Relaxed structures: Ti2CS

Biaxial strain was applied to Ti2CS in the (0001) plane. Positive strain is tensile. The atoms and the rest of the lattice relaxed, so that the only stress is the imposed one.

Ti2CS (P63/mmc), relaxed in PW91 (VASP):
{"group": "P6_3/mmc", "cell": {"a": 3.206, "c": 11.268}, "sites": [["C", "2a", 0, 0, 0], ["S", "2d", "1/3", "2/3", 0.75], ["Ti", "4f", "1/3", "2/3", 0.0992]]}

Ti2CS (P63/mmc), relaxed in RPBE (SIESTA):
{"group": "P6_3/mmc", "cell": {"a": 3.23, "c": 11.368}, "sites": [["C", "2a", 0, 0, 0], ["S", "2d", "1/3", "2/3", 0.75], ["Ti", "4f", "1/3", "2/3", 0.0987]]}

Ti2CS (P63/mmc), -2% biaxial strain in the (0001) plane, relaxed in PBEsol (our DFT code):
{"group": "P6_3/mmc", "cell": {"a": 3.102, "c": 11.282}, "sites": [["C", "2a", 0, 0, 0], ["S", "2d", "1/3", "2/3", 0.75], ["Ti", "4f", "1/3", "2/3", 0.1001]]}

Ti2CS (P63/mmc), -2% biaxial strain in the (0001) plane, relaxed in PW91 (VASP):
{"group": "P6_3/mmc", "cell": {"a": 3.142, "c": 11.401}, "sites": [["C", "2a", 0, 0, 0], ["S", "2d", "1/3", "2/3", 0.75], ["Ti", "4f", "1/3", "2/3", 0.0996]]}

Ti2CS (P63/mmc), -2% biaxial strain in the (0001) plane, relaxed in r2SCAN (our DFT code):
{"group": "P6_3/mmc", "cell": {"a": 3.138, "c": 11.349}, "sites": [["C", "2a", 0, 0, 0], ["S", "2d", "1/3", "2/3", 0.75], ["Ti", "4f", "1/3", "2/3", 0.0994]]}

Ti2CS (P63/mmc), -1% biaxial strain in the (0001) plane, relaxed in PBEsol (our DFT code):
{"group": "P6_3/mmc", "cell": {"a": 3.133, "c": 11.213}, "sites": [["C", "2a", 0, 0, 0], ["S", "2d", "1/3", "2/3", 0.75], ["Ti", "4f", "1/3", "2/3", 0.0999]]}

Ti2CS (P63/mmc), -1% biaxial strain in the (0001) plane, relaxed in PW91 (VASP):
{"group": "P6_3/mmc", "cell": {"a": 3.174, "c": 11.334}, "sites": [["C", "2a", 0, 0, 0], ["S", "2d", "1/3", "2/3", 0.75], ["Ti", "4f", "1/3", "2/3", 0.0994]]}

Ti2CS (P63/mmc), -1% biaxial strain in the (0001) plane, relaxed in r2SCAN (our DFT code):
{"group": "P6_3/mmc", "cell": {"a": 3.17, "c": 11.285}, "sites": [["C", "2a", 0, 0, 0], ["S", "2d", "1/3", "2/3", 0.75], ["Ti", "4f", "1/3", "2/3", 0.0992]]}

Ti2CS (P63/mmc), +1% biaxial strain in the (0001) plane, relaxed in PBEsol (our DFT code):
{"group": "P6_3/mmc", "cell": {"a": 3.197, "c": 11.081}, "sites": [["C", "2a", 0, 0, 0], ["S", "2d", "1/3", "2/3", 0.75], ["Ti", "4f", "1/3", "2/3", 0.0996]]}

Ti2CS (P63/mmc), +1% biaxial strain in the (0001) plane, relaxed in PW91 (VASP):
{"group": "P6_3/mmc", "cell": {"a": 3.238, "c": 11.204}, "sites": [["C", "2a", 0, 0, 0], ["S", "2d", "1/3", "2/3", 0.75], ["Ti", "4f", "1/3", "2/3", 0.099]]}

Ti2CS (P63/mmc), +1% biaxial strain in the (0001) plane, relaxed in r2SCAN (our DFT code):
{"group": "P6_3/mmc", "cell": {"a": 3.234, "c": 11.164}, "sites": [["C", "2a", 0, 0, 0], ["S", "2d", "1/3", "2/3", 0.75], ["Ti", "4f", "1/3", "2/3", 0.0988]]}

Ti2CS (P63/mmc), +2% biaxial strain in the (0001) plane, relaxed in PBEsol (our DFT code):
{"group": "P6_3/mmc", "cell": {"a": 3.228, "c": 11.018}, "sites": [["C", "2a", 0, 0, 0], ["S", "2d", "1/3", "2/3", 0.75], ["Ti", "4f", "1/3", "2/3", 0.0994]]}

Ti2CS (P63/mmc), +2% biaxial strain in the (0001) plane, relaxed in PW91 (VASP):
{"group": "P6_3/mmc", "cell": {"a": 3.27, "c": 11.142}, "sites": [["C", "2a", 0, 0, 0], ["S", "2d", "1/3", "2/3", 0.75], ["Ti", "4f", "1/3", "2/3", 0.0988]]}

Ti2CS (P63/mmc), +2% biaxial strain in the (0001) plane, relaxed in r2SCAN (our DFT code):
{"group": "P6_3/mmc", "cell": {"a": 3.266, "c": 11.106}, "sites": [["C", "2a", 0, 0, 0], ["S", "2d", "1/3", "2/3", 0.75], ["Ti", "4f", "1/3", "2/3", 0.0986]]}

Ti2CS (P63/mmc), +2% biaxial strain in the (0001) plane, relaxed in RPBE (SIESTA):
{"group": "P6_3/mmc", "cell": {"a": 3.295, "c": 11.253}, "sites": [["C", "2a", 0, 0, 0], ["S", "2d", "1/3", "2/3", 0.75], ["Ti", "4f", "1/3", "2/3", 0.0983]]}

Ti2CS (P63/mmc), +2% biaxial strain in the (0001) plane, other dimensions held, relaxed in PBEsol (our DFT code):
{"group": "P6_3/mmc", "cell": {"a": 3.228, "c": 11.146}, "sites": [["C", "2a", 0, 0, 0], ["S", "2d", "1/3", "2/3", 0.75], ["Ti", "4f", "1/3", "2/3", 0.0991]]}

Ti2CS (P63/mmc), +2% biaxial strain in the (0001) plane, other dimensions held, relaxed in PW91 (VASP):
{"group": "P6_3/mmc", "cell": {"a": 3.27, "c": 11.268}, "sites": [["C", "2a", 0, 0, 0], ["S", "2d", "1/3", "2/3", 0.75], ["Ti", "4f", "1/3", "2/3", 0.0985]]}

Ti2CS (P63/mmc), +2% biaxial strain in the (0001) plane, other dimensions held, relaxed in r2SCAN (our DFT code):
{"group": "P6_3/mmc", "cell": {"a": 3.266, "c": 11.224}, "sites": [["C", "2a", 0, 0, 0], ["S", "2d", "1/3", "2/3", 0.75], ["Ti", "4f", "1/3", "2/3", 0.0983]]}
